Relaxed structures: TaW2MoS8

Shear strain was applied to TaW2MoS8 between [100] and [001]. The strain is the decrease of the right angle between them, in hundredths of a radian. Indices refer to the conventional cell of the ordered crystal (Pmm2). Only the atoms relaxed in the strained cells.

TaW2MoS8 (Pmm2), +2.25% shear strain between [100] and [001], relaxed in r2SCAN+D3(BJ) (VASP):
{"group": "Pm", "cell": {"a": 3.211, "b": 12.254, "c": 5.569, "beta": 91.29}, "sites": [["Mo", "1b", 0.9989, 0.5, 0.8322], ["S", "2c", 0.0023, 0.1286, 0.8369], ["S", "2c", 0.4971, 0.3742, 0.6659], ["S", "2c", 0.5045, 0.1261, 0.3294], ["S", "2c", 0.9965, 0.3743, 0.1672], ["Ta", "1a", 0.4998, 0, 0.6708], ["W", "1a", 0.0017, 0, 0.1637], ["W", "1b", 0.4988, 0.5, 0.3345]]}

TaW2MoS8 (Pmm2), +2.25% shear strain between [100] and [001], relaxed in PBE+D3(BJ) (GPAW):
{"group": "Pm", "cell": {"a": 3.192, "b": 11.984, "c": 5.534, "beta": 91.29}, "sites": [["Mo", "1b", 0.9993, 0.5, 0.8325], ["S", "2c", 0.0021, 0.1328, 0.8371], ["S", "2c", 0.4972, 0.3703, 0.6665], ["S", "2c", 0.5044, 0.1305, 0.3291], ["S", "2c", 0.9967, 0.3704, 0.1668], ["Ta", "1a", 0.4993, 0, 0.6696], ["W", "1a", 0.0013, 0, 0.1645], ["W", "1b", 0.4993, 0.5, 0.3345]]}

TaW2MoS8 (Pmm2), +4.5% shear strain between [100] and [001], relaxed in r2SCAN+D3(BJ) (VASP):
{"group": "Pm", "cell": {"a": 3.212, "b": 12.254, "c": 5.57, "beta": 92.58}, "sites": [["Mo", "1b", 0.9965, 0.5, 0.8318], ["S", "2c", 0.0059, 0.1286, 0.8375], ["S", "2c", 0.4929, 0.3742, 0.6652], ["S", "2c", 0.5104, 0.1261, 0.33], ["S", "2c", 0.9916, 0.3743, 0.1666], ["Ta", "1a", 0.5008, 0, 0.6713], ["W", "1a", 0.0048, 0, 0.1642], ["W", "1b", 0.4963, 0.5, 0.334]]}

TaW2MoS8 (Pmm2), +4.5% shear strain between [100] and [001], relaxed in PBE+D3(BJ) (GPAW):
{"group": "Pm", "cell": {"a": 3.192, "b": 11.984, "c": 5.536, "beta": 92.58}, "sites": [["Mo", "1b", 0.9974, 0.5, 0.8323], ["S", "2c", 0.0055, 0.1328, 0.8374], ["S", "2c", 0.4931, 0.3703, 0.6661], ["S", "2c", 0.5102, 0.1305, 0.3295], ["S", "2c", 0.992, 0.3704, 0.1665], ["Ta", "1a", 0.4998, 0, 0.6699], ["W", "1a", 0.004, 0, 0.1646], ["W", "1b", 0.4973, 0.5, 0.3343]]}

TaW2MoS8 (Pmm2), +6.75% shear strain between [100] and [001], relaxed in r2SCAN+D3(BJ) (VASP):
{"group": "Pm", "cell": {"a": 3.213, "b": 12.254, "c": 5.571, "beta": 93.87}, "sites": [["Mo", "1b", 0.9947, 0.5, 0.8315], ["S", "2c", 0.0089, 0.1286, 0.8381], ["S", "2c", 0.4892, 0.3742, 0.6646], ["S", "2c", 0.5159, 0.126, 0.3306], ["S", "2c", 0.9873, 0.3744, 0.166], ["Ta", "1a", 0.5011, 0, 0.6719], ["W", "1a", 0.0075, 0, 0.1645], ["W", "1b", 0.4943, 0.5, 0.3337]]}

TaW2MoS8 (Pmm2), +6.75% shear strain between [100] and [001], relaxed in PBE+D3(BJ) (GPAW):
{"group": "Pm", "cell": {"a": 3.193, "b": 11.984, "c": 5.537, "beta": 93.87}, "sites": [["Mo", "1b", 0.9959, 0.5, 0.8321], ["S", "2c", 0.0082, 0.1329, 0.8379], ["S", "2c", 0.4894, 0.3704, 0.6656], ["S", "2c", 0.5157, 0.1304, 0.33], ["S", "2c", 0.9878, 0.3704, 0.166], ["Ta", "1a", 0.4995, 0, 0.6704], ["W", "1a", 0.0065, 0, 0.1647], ["W", "1b", 0.4957, 0.5, 0.334]]}
